Sc3MnO6 (Cmc21)

The starting structure is that of Sm3FeO6 (Cmc21), with Fe replaced by Mn, and Sm replaced by Sc.

Method
VASP relaxed the atoms and the lattice in PBE+U, with PBE PAW potentials (O, Sc_sv, Mn_pv), a 520 eV cutoff, Gaussian smearing of 0.05 eV, U = 3.9 eV on Mn d and 4×4×5 k-points along the computed cell's own vectors. r2SCAN was run once at that geometry, with no U, from the same starting spins. The spins are collinear and spin–orbit coupling is left out, so no moment has an orbital part. An atom's moment is the part within a sphere round it, so the atoms' moments needn't add up to the cell's. In a test, such moments on V to Ni lay typically 0.2 to 0.4 μB from measured ordered moments. In a test, a search of spin orders like the one below ended with antiparallel spins for three in four known antiferromagnets, and with parallel ones for seven in eight ferromagnets.

Computing times, on virtual CPUs of a shared server
Method | k-points | Work | Runs | Total CPU time
PBE+U (VASP) | 4×4×5 | 1 cell of 20 atoms, relaxed | 5 | 2 h
r2SCAN (VASP) | 4×4×5 | 1 cell of 20 atoms, fixed geometry | 1 | 63 min
A total includes any relaxation, mostly from another method's geometry, and further runs for band edges, spin states, other properties or references, whose cells and meshes can differ.

The PBE+U formation energy is against the pure elements, each relaxed by the same method but with no U on Mn. It includes the fitted corrections of Wang et al. (2021) that the Materials Project uses: −0.687 eV for each O and −1.668 eV for each Mn. In a test on known compounds, such values lay typically 0.05 eV per atom from measured enthalpies, and over 0.18 in one case of ten. It doesn't show whether the crystal is stable against other compounds.

Structure
The crystal is orthorhombic (Cmc21). Its 20-atom cell in extended XYZ format, in Å:
20
Lattice="4.222 -5.1734 0 4.222 5.1734 0 0 0 5.1982" pbc="T T T"
O 1.355 0.192 3.913
O 7.089 0.192 3.913
O 7.089 -0.192 1.314
O 1.355 -0.192 1.314
O 2.912 2.654 3.917
O 5.532 2.654 3.917
O 5.532 -2.654 1.318
O 2.912 -2.654 1.318
O 4.222 0.283 3.328
O 4.222 -0.283 0.729
O 4.222 -2.274 4.029
O 4.222 2.274 1.43
Sc 6.005 -1.248 5.046
Sc 2.439 -1.248 5.046
Sc 2.439 1.248 2.447
Sc 6.005 1.248 2.447
Sc 4.222 -4.124 0.144
Sc 4.222 4.124 2.744
Mn 4.222 -1.467 2.342
Mn 4.222 1.467 4.941

Spin moments in μB, in the same order of atoms:
PBE+U: 0.00 0.00 0.00 0.00 −0.02 −0.02 0.02 0.02 −0.01 0.01 −0.02 0.02 0.00 0.00 0.00 0.00 0.01 −0.01 3.78 −3.78
r2SCAN: 0.00 0.00 0.00 0.00 −0.05 −0.05 0.05 0.05 −0.01 0.01 0.02 −0.02 0.00 0.00 0.00 0.00 0.01 −0.01 3.62 −3.62

Results
Net spin moment of the 20-atom cell: PBE+U gives 0.00 μB, r2SCAN gives 0.00 μB
Formation energy: PBE+U gives −3.385 eV/atom
Volume: PBE+U gives 11.35 Å³ per atom

In PBE+U the state given has antiparallel spins that cancel, and a gap at the computed k-points. Its spins started with sizes of 5 μB on Mn. The crystal was first relaxed from a start with parallel spins, and one other pattern of signs was then tried at that geometry. That lay 12 meV per atom of Mn below the first state, so it was relaxed in its turn and is the one given. The first had parallel spins, with a net moment of 8.00 μB for this cell. An order that wasn't tried may lie lower. The relaxation kept the symmetry of the atoms and their starting spins. Any distortions of under 0.02 Å were then averaged out.